Relaxed structures: Ga4S4SeTe

In Ga4S4SeTe, every Ga atom was replaced by Al or In. Each began in the structure of Ga4S4SeTe, and the atoms and the lattice relaxed within its symmetry.

Al4S4SeTe (C2/m), unstable to distortion according to a learned potential, relaxed in LDA (VASP):
{"group": "C2/m", "cell": {"a": 11.105, "b": 3.692, "c": 11.759, "beta": 100.46}, "sites": [["Al", "4i", 0.0417, 0.5, 0.1491], ["Al", "4i", 0.1496, 0.5, 0.7538], ["S", "4i", 0.1692, 0.5, 0.5707], ["S", "4i", 0.2472, 0.5, 0.1563], ["Se", "2a", 0, 0, 0], ["Te", "2c", 0, 0, 0.5]]}

In4S4SeTe (C2/m), unstable to distortion according to a learned potential, relaxed in LDA (VASP):
{"group": "C2/m", "cell": {"a": 10.832, "b": 4.377, "c": 10.77, "beta": 119.09}, "sites": [["In", "4i", 0.1706, 0, 0.8317], ["In", "4i", 0.1734, 0.5, 0.3126], ["S", "4i", 0.0958, 0, 0.4058], ["S", "4i", 0.0965, 0.5, 0.905], ["Se", "2a", 0, 0, 0], ["Te", "2d", 0, 0.5, 0.5]]}

Al4S4SeTe (C2/m), held on the lattice of Ga4S4SeTe, relaxed in PBEsol (GPAW):
{"group": "C2/m", "cell": {"a": 10.194, "b": 4.229, "c": 10.214, "beta": 119.44}, "sites": [["Al", "4i", 0.0921, 0.5, 0.1951], ["Al", "4i", 0.1608, 0, 0.8072], ["S", "4i", 0.0869, 0, 0.3853], ["S", "4i", 0.158, 0.5, 0.8911], ["Se", "2a", 0, 0, 0], ["Te", "2d", 0, 0.5, 0.5]]}

Al4S4SeTe (C2/m), held on the lattice of Ga4S4SeTe, relaxed in LDA (VASP):
{"group": "C2/m", "cell": {"a": 10.061, "b": 4.196, "c": 10.119, "beta": 119.26}, "sites": [["Al", "4i", 0.0938, 0.5, 0.1985], ["Al", "4i", 0.1597, 0, 0.8075], ["S", "4i", 0.0898, 0, 0.3846], ["S", "4i", 0.158, 0.5, 0.8913], ["Se", "2a", 0, 0, 0], ["Te", "2d", 0, 0.5, 0.5]]}
